Relaxed structures: Ga3As2Sb

In Ga3As2Sb, every Ga atom was replaced by Al or In. Each began in the structure of Ga3As2Sb, and the atoms and the lattice relaxed within its symmetry.

Al3As2Sb (P3m1), held on the lattice of Ga3As2Sb, relaxed in r2SCAN (GPAW):
{"group": "P3m1", "cell": {"a": 4.124, "c": 10.106}, "sites": [["Al", "1a", 0, 0, 0.9851], ["Al", "1b", "1/3", "2/3", 0.3475], ["Al", "1c", "2/3", "1/3", 0.6666], ["As", "1a", 0, 0, 0.7421], ["As", "1c", "2/3", "1/3", 0.4233], ["Sb", "1b", "1/3", "2/3", 0.0854]]}

Al3As2Sb (P3m1), held on the lattice of Ga3As2Sb, relaxed in LDA (CP2K):
{"group": "P3m1", "cell": {"a": 4.084, "c": 10.002}, "sites": [["Al", "1a", 0, 0, 0.9855], ["Al", "1b", "1/3", "2/3", 0.3472], ["Al", "1c", "2/3", "1/3", 0.6667], ["As", "1a", 0, 0, 0.7422], ["As", "1c", "2/3", "1/3", 0.4231], ["Sb", "1b", "1/3", "2/3", 0.0853]]}
